Orthorhombic Al11InP2Sb10 from first principles

Al11InP2Sb10 was modelled from Ga6AsSb5 (Pmm2; itself made from GaSb by substitution) by replacing Ga by In, then replacing As by P, then replacing 91.7% of the In by Al in an ordered pattern.

How was it computed?
r2SCAN: meta-GGA DFT (VASP), gave the structure
HSE06: hybrid DFT (VASP), at the r2SCAN geometry
PBEsol: plane-wave DFT (VASP), relaxed for itself

Computing times, on virtual CPUs of a shared Intel Xeon server
Method | k-points | One run
r2SCAN (VASP) | 3×3×2 | not given
r2SCAN (GPAW) | 3×3×2 | 21 min on 8 CPUs
PBEsol (VASP) | 3×3×2 | not given
N12-SX (VASP) | 2×2×1 | not given
HSE06 (VASP) | 2×2×1 | not given
One run is the wall time to compute the 24-atom cell from scratch, at fixed geometry with those k-points, plus any analysis of its bands, orbitals and charges, which differs between methods.

Spin-orbit coupling is left out of the properties listed below, though the crystal holds Sb. The formation energy's elemental references include orthorhombic P.

What does the calculation predict?
Property | Method and value
Band gap (eV) | r2SCAN gives 1.09, HSE06 gives 1.42, PBEsol gives 0.70
Formation energy (eV/atom) | r2SCAN gives −0.298, PBEsol gives −0.150
Volume per atom (Å³) | r2SCAN gives 28.28, PBEsol gives 28.07
Harmonic-mean electron mass (m_e) | r2SCAN gives 0.230, PBEsol gives 0.168

In r2SCAN the gap is nearly direct in this ordered cell; the valence edge is mainly Sb p. mBJ in the program VASP has no result, as it failed a test of convergence.

What is known of its stability?
At 0 K, the machine-learned potential MACE-MPA-0+D3(BJ) finds no imaginary vibration at the zone centre.

Where are the atoms?
The crystal is orthorhombic, Amm2 (No. 38), with a = 12.934 Å, b = 8.634 Å, c = 12.157 Å. Its sites are Al 4d (0, 0.250, 0.2458), 4c (0.1706, 0, 0.9957), 4c (0.1672, 0, 0.4971), 8f (0.3489, 0.250, 0.2453), 2b (1/2, 0, 0.0219); In 2b (1/2, 0, 0.5189); P 4e (1/2, 0.238, 0.1320); Sb 8f (0.1736, 0.250, 0.1242), 4c (0.3436, 0, 0.8759), 4c (0.3338, 0, 0.3715), 2a (0, 0, 0.8732), 2a (0, 0, 0.3722).